Relaxed structures: ThB12

Films of ThB12 with (001) faces were cut to different thicknesses. Each has the bulk's composition, and bare surfaces. The in-plane lattice was held at the bulk's, and all atoms relaxed.

The (001) surface of ThB12 (Fm-3m), 3.8 Å film, relaxed in r2SCAN+SOC:
13
Lattice="5.3721 0 0 0 5.3721 0 0 0 15.5492" pbc="T T F"
B 0.865 0.865 6.782
B 4.507 0.865 6.782
B 0.865 4.507 6.782
B 4.507 4.507 6.782
B 1.909 0 7.775
B 3.463 0 7.775
B 0 1.909 7.775
Th 2.686 2.686 7.775
B 0 3.463 7.775
B 0.865 0.865 8.768
B 4.507 0.865 8.768
B 0.865 4.507 8.768
B 4.507 4.507 8.768

The (001) surface of ThB12 (Fm-3m), 7.6 Å film, relaxed in r2SCAN+SOC:
26
Lattice="5.3721 0 0 0 5.3721 0 0 0 19.3292" pbc="T T F"
B 0.833 0.833 6.716
B 4.539 0.833 6.716
B 0.833 4.539 6.716
B 4.539 4.539 6.716
Th 2.686 2.686 7.711
B 1.854 0 7.82
B 3.518 0 7.82
B 0 1.854 7.82
B 0 3.518 7.82
B 0.901 0.901 9.09
B 4.471 0.901 9.09
B 0.901 4.471 9.09
B 4.471 4.471 9.09
B 1.785 1.785 10.239
B 3.587 1.785 10.239
B 1.785 3.587 10.239
B 3.587 3.587 10.239
B 2.686 0.832 11.509
B 0.832 2.686 11.509
B 4.54 2.686 11.509
B 2.686 4.54 11.509
Th 0 0 11.618
B 1.853 1.853 12.613
B 3.519 1.853 12.613
B 1.853 3.519 12.613
B 3.519 3.519 12.613

The (001) surface of ThB12 (Fm-3m), 11.3 Å film, relaxed in r2SCAN+SOC:
39
Lattice="5.3721 0 0 0 5.3721 0 0 0 23.1091" pbc="T T F"
B 0.831 0.831 6.719
B 4.541 0.831 6.719
B 0.831 4.541 6.719
B 4.541 4.541 6.719
Th 2.686 2.686 7.739
B 1.854 0 7.811
B 3.518 0 7.811
B 0 1.854 7.811
B 0 3.518 7.811
B 0.904 0.904 9.083
B 4.468 0.904 9.083
B 0.904 4.468 9.083
B 4.468 4.468 9.083
B 1.788 1.788 10.276
B 3.584 1.788 10.276
B 1.788 3.584 10.276
B 3.584 3.584 10.276
Th 0 0 11.555
B 2.686 0.869 11.555
B 0.869 2.686 11.555
B 4.503 2.686 11.555
B 2.686 4.503 11.555
B 1.788 1.788 12.833
B 3.584 1.788 12.833
B 1.788 3.584 12.833
B 3.584 3.584 12.833
B 0.904 0.904 14.026
B 4.468 0.904 14.026
B 0.904 4.468 14.026
B 4.468 4.468 14.026
B 1.854 0 15.298
B 3.518 0 15.298
B 0 1.854 15.298
B 0 3.518 15.298
Th 2.686 2.686 15.37
B 0.831 0.831 16.39
B 4.541 0.831 16.39
B 0.831 4.541 16.39
B 4.541 4.541 16.39
